HfZrTi2Nb2N6 (Amm2)

This crystal was built from ZrTiNbN3 (I4mm; itself made from TiN by substitution) by replacing 50% of the Zr by Hf in an ordered pattern.

Method
Our DFT code relaxed the cell in r2SCAN, with our DFT code's soft PAW datasets, plane waves to 500 eV, Gaussian smearing of 0.1 eV. A copy was also relaxed with the hybrid HSE06 (our DFT code) and PBEsol (our DFT code).

Computing times, on virtual CPUs of a shared Intel Xeon server
Method | k-points | One run
r2SCAN (our DFT code) | 7×7×7 | 3.5 min on 1 CPU
PBEsol (our DFT code) | 7×7×7 | 2.2 min on 1 CPU
mBEEF (VASP) | 7×7×7 | not given
LAK (VASP) | 7×7×7 | not given
HSE06 (our DFT code) | 7×7×7 | 96 s on 8 CPUs
HSE12s (our DFT code) | 7×7×7 | 2.5 min on 8 CPUs
One run is the wall time to compute the 12-atom cell from scratch, at fixed geometry with those k-points, plus any analysis of its bands, orbitals and charges, which differs between methods.

HSE06 tends to make a metal's bands too wide and its moments too large, so a GGA is often nearer to measurement. The density of states is a broadened average over interpolated bands, and can be 20% or more from the value at the Fermi level itself.

Properties
Formation energy (eV/atom): r2SCAN gives −1.647, HSE06 gives −1.545, PBEsol gives −1.645
Volume per atom (Å³): r2SCAN gives 10.81, HSE06 gives 10.65, PBEsol gives 10.56
Density of states within 0.4 eV of E_F (states/eV per atom): r2SCAN gives 0.40, HSE06 gives 0.32, PBEsol gives 0.43

It has no band gap in r2SCAN, and the states at the Fermi level are mainly Ti d and Nb d. It has none in HSE06 or HSE12s either.

Stability
At 0 K, r2SCAN finds it unstable, with imaginary vibration at the zone centre (down to 145i cm⁻¹).

Structure
The crystal is orthorhombic (Amm2). Its primitive cell in extended XYZ format, in Å:
12
Lattice="-3.1228 3.1228 0 -3.1227 -3.1227 0 -1.5613 -1.5613 6.6529" pbc="T T T"
N -4.684 -1.561 4.419
N -1.561 -1.561 4.451
N -3.123 -3.123 2.172
N -3.123 0 2.193
N -1.561 -1.561 0.018
N -4.684 -1.561 0.028
Ti -4.684 -1.561 2.326
Ti -1.561 -1.561 2.332
Hf -3.123 -3.123 0.037
Zr -3.123 0 0.025
Nb -3.123 -3.123 4.299
Nb -3.123 0 4.311